Relaxed structures: Pd4CuIn3

In Pd4CuIn3, one Pd atom in 16 (8-fold site) was replaced by Cd or Pt. All runs used one cell of 32 atoms, in which the atoms and the lattice relaxed.

Pd4CuIn3 (P4/mmm), relaxed in PBEsol (Quantum ESPRESSO):
{"group": "P4/mmm", "cell": {"a": 3.201, "c": 12.485}, "sites": [["Cu", "1c", 0.5, 0.5, 0], ["In", "1d", 0.5, 0.5, 0.5], ["In", "2h", 0.5, 0.5, 0.234], ["Pd", "2g", 0, 0, 0.1108], ["Pd", "2g", 0, 0, 0.3656]]}

Cd substituting for Pd (8-fold site) in Pd4CuIn3 (P4/mmm), 1 in 16, relaxed in r2SCAN (VASP):
{"group": "I4mm", "cell": {"a": 6.507, "c": 25.227}, "sites": [["Cd", "2a", 0, 0, 0.1846], ["Cu", "8c", 0.2473, 0.2473, 0.9992], ["In", "8c", 0.24, 0.24, 0.7527], ["In", "8c", 0.2433, 0.2433, 0.6144], ["In", "8c", 0.2473, 0.2473, 0.3838], ["Pd", "2a", 0, 0, 0.0573], ["Pd", "2a", 0, 0, 0.3135], ["Pd", "2a", 0, 0, 0.444], ["Pd", "2a", 0, 0, 0.5519], ["Pd", "2a", 0, 0, 0.6817], ["Pd", "2a", 0, 0, 0.8234], ["Pd", "2a", 0, 0, 0.9445], ["Pd", "4b", 0, 0.5, 0.0544], ["Pd", "4b", 0, 0.5, 0.1824], ["Pd", "4b", 0, 0.5, 0.3185], ["Pd", "4b", 0, 0.5, 0.4442]]}

Cd substituting for Pd (8-fold site) in Pd4CuIn3 (P4/mmm), 1 in 16, relaxed in PBEsol (Quantum ESPRESSO):
{"group": "I4mm", "cell": {"a": 6.455, "c": 24.96}, "sites": [["Cd", "2a", 0, 0, 0.1846], ["Cu", "8c", 0.2473, 0.2473, 0.9993], ["In", "8c", 0.2401, 0.2401, 0.7525], ["In", "8c", 0.2435, 0.2435, 0.6146], ["In", "8c", 0.2474, 0.2474, 0.3837], ["Pd", "2a", 0, 0, 0.0573], ["Pd", "2a", 0, 0, 0.3138], ["Pd", "2a", 0, 0, 0.4439], ["Pd", "2a", 0, 0, 0.5521], ["Pd", "2a", 0, 0, 0.6816], ["Pd", "2a", 0, 0, 0.8233], ["Pd", "2a", 0, 0, 0.9443], ["Pd", "4b", 0, 0.5, 0.0546], ["Pd", "4b", 0, 0.5, 0.1824], ["Pd", "4b", 0, 0.5, 0.3184], ["Pd", "4b", 0, 0.5, 0.4441]]}

Pt substituting for Pd (8-fold site) in Pd4CuIn3 (P4/mmm), 1 in 16, relaxed in r2SCAN (VASP):
{"group": "I4mm", "cell": {"a": 6.46, "c": 25.192}, "sites": [["Cu", "8c", 0.2498, 0.2498, 0.4999], ["In", "8c", 0.2494, 0.2494, 0.2501], ["In", "8c", 0.2496, 0.2496, 0.8831], ["In", "8c", 0.2498, 0.2498, 0.6168], ["Pd", "2a", 0, 0, 0.0548], ["Pd", "2a", 0, 0, 0.3187], ["Pd", "2a", 0, 0, 0.4447], ["Pd", "2a", 0, 0, 0.5553], ["Pd", "2a", 0, 0, 0.6832], ["Pd", "2a", 0, 0, 0.8171], ["Pd", "2a", 0, 0, 0.9446], ["Pd", "4b", 0, 0.5, 0.0554], ["Pd", "4b", 0, 0.5, 0.1828], ["Pd", "4b", 0, 0.5, 0.3167], ["Pd", "4b", 0, 0.5, 0.4447], ["Pt", "2a", 0, 0, 0.1826]]}

Pt substituting for Pd (8-fold site) in Pd4CuIn3 (P4/mmm), 1 in 16, relaxed in PBEsol (Quantum ESPRESSO):
{"group": "I4mm", "cell": {"a": 6.405, "c": 24.975}, "sites": [["Cu", "8c", 0.2499, 0.2499, 0.4999], ["In", "8c", 0.2496, 0.2496, 0.6168], ["In", "8c", 0.2496, 0.2496, 0.2501], ["In", "8c", 0.2497, 0.2497, 0.8831], ["Pd", "2a", 0, 0, 0.055], ["Pd", "2a", 0, 0, 0.3184], ["Pd", "2a", 0, 0, 0.4446], ["Pd", "2a", 0, 0, 0.5553], ["Pd", "2a", 0, 0, 0.6832], ["Pd", "2a", 0, 0, 0.8172], ["Pd", "2a", 0, 0, 0.9445], ["Pd", "4b", 0, 0.5, 0.0555], ["Pd", "4b", 0, 0.5, 0.1828], ["Pd", "4b", 0, 0.5, 0.3168], ["Pd", "4b", 0, 0.5, 0.4446], ["Pt", "2a", 0, 0, 0.1825]]}
